Relaxed structures: NiAu2

Hydrostatic pressure was applied to NiAu2. The atoms and the lattice relaxed at each pressure.

NiAu2 (C2/m), spin-polarized, relaxed in r2SCAN (doubtful):
{"group": "C2/m", "cell": {"a": 9.46, "b": 2.848, "c": 7.389, "beta": 113.32}, "sites": [["Au", "4i", 0.0046, 0.5, 0.2112], ["Au", "4i", 0.1647, 0, 0.5946], ["Ni", "4i", 0.1879, 0, 0.0801]]}

NiAu2 (C2/m), at 4 GPa, spin-polarized, relaxed in PBEsol:
{"group": "C2/m", "cell": {"a": 9.307, "b": 2.812, "c": 7.228, "beta": 113.16}, "sites": [["Au", "4i", 0.0043, 0.5, 0.2126], ["Au", "4i", 0.164, 0, 0.5928], ["Ni", "4i", 0.1867, 0, 0.082]]}

NiAu2 (C2/m), at 4 GPa, spin-polarized, relaxed in r2SCAN (doubtful):
{"group": "C2/m", "cell": {"a": 9.398, "b": 2.833, "c": 7.298, "beta": 113.23}, "sites": [["Au", "4i", 0.0049, 0.5, 0.2116], ["Au", "4i", 0.1643, 0, 0.5941], ["Ni", "4i", 0.1878, 0, 0.0802]]}

NiAu2 (C2/m), at 8 GPa, spin-polarized, relaxed in PBEsol:
{"group": "C2/m", "cell": {"a": 9.258, "b": 2.797, "c": 7.168, "beta": 113.11}, "sites": [["Au", "4i", 0.0045, 0.5, 0.2127], ["Au", "4i", 0.1638, 0, 0.5925], ["Ni", "4i", 0.1867, 0, 0.082]]}

NiAu2 (C2/m), at 8 GPa, spin-polarized, relaxed in r2SCAN (doubtful):
{"group": "C2/m", "cell": {"a": 9.344, "b": 2.82, "c": 7.219, "beta": 113.13}, "sites": [["Au", "4i", 0.0052, 0.5, 0.2118], ["Au", "4i", 0.164, 0, 0.5937], ["Ni", "4i", 0.1876, 0, 0.0803]]}

NiAu2 (C2/m), at 16 GPa, spin-polarized, relaxed in PBEsol:
{"group": "C2/m", "cell": {"a": 9.173, "b": 2.771, "c": 7.065, "beta": 113.02}, "sites": [["Au", "4i", 0.0049, 0.5, 0.2129], ["Au", "4i", 0.1635, 0, 0.5922], ["Ni", "4i", 0.1867, 0, 0.0821]]}
